Relaxed structures: Bi2OS2

In a sheet of Bi2OS2, one Bi atom in 8 (4-fold site) was replaced by Si, Zn or Sn. All runs used one cell of 20 atoms, in which the atoms and the in-plane lattice relaxed.

A sheet of Bi2OS2, relaxed in PBEsol (VASP):
20
Lattice="-3.9152 3.9152 0 -3.9152 -3.9152 0 0 0 24.0287" pbc="T T F"
S -3.915 -1.958 6.454
S -3.915 1.958 6.454
Bi -5.873 0 6.918
Bi -1.958 0 6.918
S -5.873 0 9.415
S -1.958 0 9.415
Bi -3.915 -1.958 10.745
Bi -3.915 1.958 10.745
O -1.958 -1.958 12.014
O -3.915 0 12.014
O 0 0 12.014
O -1.958 1.958 12.014
Bi -5.873 0 13.284
Bi -1.958 0 13.284
S -3.915 -1.958 14.614
S -3.915 1.958 14.614
Bi -3.915 -1.958 17.111
Bi -3.915 1.958 17.111
S -5.873 0 17.575
S -1.958 0 17.575

Si substituting for Bi (4-fold site) in a sheet of Bi2OS2, 1 in 8, spin-polarized, relaxed in PBEsol (VASP):
20
Lattice="-3.9602 3.9651 0 -3.9602 -3.9651 0 0 0 24.0287" pbc="T T F"
S -3.931 -1.989 6.401
Bi -5.838 -0.026 6.895
Bi -1.877 0.013 6.895
S -3.875 1.976 7.188
S -5.787 0.003 9.379
S -1.827 -0.017 9.379
Bi -3.382 1.976 10.087
O -4.027 -3.703 12.049
O -5.771 -1.989 11.954
Si -4.031 -1.989 12.03
O -4.027 -0.275 12.049
O -2.31 -1.989 12.066
Bi -2.011 -0.069 13.312
Bi -5.971 0.055 13.312
S -4.066 1.976 14.414
S -4.014 -1.989 14.556
Bi -4.123 1.976 16.954
Bi -4.143 -1.989 17.121
S -6.097 -0.089 17.154
S -2.137 0.075 17.154

Zn substituting for Bi (4-fold site) in a sheet of Bi2OS2, 1 in 8, spin-polarized, relaxed in PBEsol (VASP):
20
Lattice="-3.8772 3.8772 0 -3.8746 -3.8746 0 0 0 24.0287" pbc="T T F"
S -4.099 -2.138 6.289
S -4.098 1.74 6.381
Bi -6.054 -0.216 6.889
Bi -2.244 -0.283 6.982
S -5.915 -0.078 9.32
S -2.384 -0.424 9.461
Bi -3.806 2.032 10.732
Zn -3.745 -1.784 11.225
O -3.792 -3.746 11.922
O -5.707 -1.832 11.922
O -1.85 -1.835 12.051
O -3.795 0.111 12.051
Bi -5.735 0.103 13.231
Bi -1.827 0.133 13.224
S -3.777 -1.816 14.657
S -3.807 2.031 14.682
Bi -3.796 -1.836 17.127
Bi -3.796 2.041 17.142
S -5.733 0.105 17.678
S -1.858 0.102 17.679

Sn substituting for Bi (4-fold site) in a sheet of Bi2OS2, 1 in 8, spin-polarized, relaxed in PBEsol (VASP):
20
Lattice="-3.892 3.892 0 -3.892 -3.892 0 0 0 24.0287" pbc="T T F"
S -3.892 -1.946 6.356
S -3.892 1.946 6.433
Bi -5.838 0 6.94
Bi -1.946 0 6.94
S -5.838 0 9.45
S -1.946 0 9.45
Bi -3.892 1.946 10.72
Sn -3.892 -1.946 10.838
O -3.892 -3.867 11.982
O -5.813 -1.946 11.982
O -1.971 -1.946 11.982
O -3.892 -0.025 11.982
Bi -5.838 0 13.265
Bi -1.946 0 13.265
S -3.892 -1.946 14.623
S -3.892 1.946 14.604
Bi -3.892 -1.946 17.122
Bi -3.892 1.946 17.108
S -5.838 0 17.622
S -1.946 0 17.622
